HfNb3Ru2Zn2 (I4mm)

HfNb3Ru2Zn2 was derived from Hf2RuZn (P4/mmm) by replacing 75% of the Hf by Nb in an ordered pattern.

r2SCAN: meta-GGA DFT, gave the structure
HSE06: hybrid DFT, relaxed for itself
PBEsol: plane-wave DFT, relaxed for itself

Computing times, on virtual CPUs of a shared AMD EPYC server
Method | k-points | One run
r2SCAN | 8×8×8 | 1.7 min on 1 CPU
PBEsol | 8×8×8 | 56 s on 1 CPU
r2SCAN+SOC | 8×8×8 | 92 s on 2 CPUs
HSE06 | 7×7×7 | 54 s on 8 CPUs
One run is the wall time to compute the 8-atom cell from scratch, at fixed geometry with those k-points, plus any analysis of its bands, orbitals and charges, which differs between methods.

A machine-learned potential finds that this structure, once disturbed, distorts and gains at least 12 meV per atom. HSE06 tends to make a metal's bands too wide and its moments too large, so a GGA is often nearer to measurement. The density of states is a broadened average over interpolated bands, and can be 20% or more from the value at the Fermi level itself.

The crystal is tetragonal (I4mm). Its primitive cell in POSCAR format:
HfNb3Ru2Zn2
1.0
-3.0428 3.0428 0
-3.0428 -3.0428 0
3.0428 0 7.0527
Zn Ru Nb Hf
2 2 3 1
Direct
0.2472 0.7472 0.4944
0.7472 0.2472 0.4944
0.0038 0.5038 0.0076
0.5038 0.0038 0.0076
0.1181 0.1181 0.2363
0.619 0.619 0.238
0.3795 0.3795 0.759
0.8814 0.8814 0.7627

Formation energy (eV/atom): r2SCAN gives −0.184, HSE06 gives −0.214, PBEsol gives −0.148
Volume per atom (Å³): r2SCAN gives 16.33, HSE06 gives 16.31, PBEsol gives 16.01
Bulk modulus (GPa): HSE06 gives 173, PBEsol gives 179
Density of states within 0.4 eV of E_F (states/eV per atom): r2SCAN gives 0.74, HSE06 gives 0.57, PBEsol gives 0.78
Shear modulus (GPa): PBEsol gives 70

It has no band gap in r2SCAN. It has none in HSE06 either. The machine-learned potential PET-OMAD-S disagrees on the shear modulus, giving 46 GPa.

At 0 K, r2SCAN finds no imaginary vibration at the zone centre, though the machine-learned potential PET-OMAD-S finds it unstable, with imaginary vibration in a supercell of 32 atoms (down to 58i cm⁻¹).